Relaxed structures: ScCu2GaO4

One point defect at a time was put into ScCu2GaO4: Cu vacancy; Li interstitial. The perfect cell has 32 atoms. Its lattice was held, and the atoms relaxed.

A neutral Cu vacancy in ScCu2GaO4 (P-3m1), 32-atom cell, spin-polarized, relaxed in PBE:
{"group": "P3m1", "cell": {"a": 6.268, "c": 11.496}, "sites": [["Cu", "1b", "1/3", "2/3", 0.2548], ["Cu", "3d", 0.3471, 0.1735, 0.2525], ["Cu", "3d", 0.5019, 0.0039, 0.7466], ["Ga", "1c", "2/3", "1/3", 0.4984], ["Ga", "3d", 0.1632, 0.3265, 0.5029], ["O", "1a", 0, 0, 0.5787], ["O", "1a", 0, 0, 0.9163], ["O", "1b", "1/3", "2/3", 0.095], ["O", "1b", "1/3", "2/3", 0.4166], ["O", "3d", 0.0005, 0.5003, 0.9056], ["O", "3d", 0.3388, 0.1694, 0.0936], ["O", "3d", 0.3405, 0.1702, 0.4126], ["O", "3d", 0.5009, 0.0018, 0.5862], ["Sc", "1c", "2/3", "1/3", 0.9982], ["Sc", "3d", 0.1641, 0.3281, 0.9982]]}

A neutral Li interstitial in ScCu2GaO4 (P-3m1), 32-atom cell, relaxed in PBE:
{"group": "P3m1", "cell": {"a": 6.268, "c": 11.496}, "sites": [["Cu", "1a", 0, 0, 0.7511], ["Cu", "1b", "1/3", "2/3", 0.2567], ["Cu", "3d", 0.3443, 0.1722, 0.2515], ["Cu", "3d", 0.5311, 0.0622, 0.7439], ["Ga", "1c", "2/3", "1/3", 0.4954], ["Ga", "3d", 0.1663, 0.3327, 0.5002], ["Li", "1b", "1/3", "2/3", 0.8318], ["O", "1a", 0, 0, 0.5881], ["O", "1a", 0, 0, 0.9135], ["O", "1b", "1/3", "2/3", 0.0977], ["O", "1b", "1/3", "2/3", 0.4164], ["O", "3d", 0.022, 0.511, 0.9052], ["O", "3d", 0.3314, 0.1657, 0.4127], ["O", "3d", 0.3497, 0.1748, 0.0905], ["O", "3d", 0.5017, 0.0033, 0.5832], ["Sc", "1c", "2/3", "1/3", 0.9796], ["Sc", "3d", 0.1646, 0.3292, 0.0118]]}
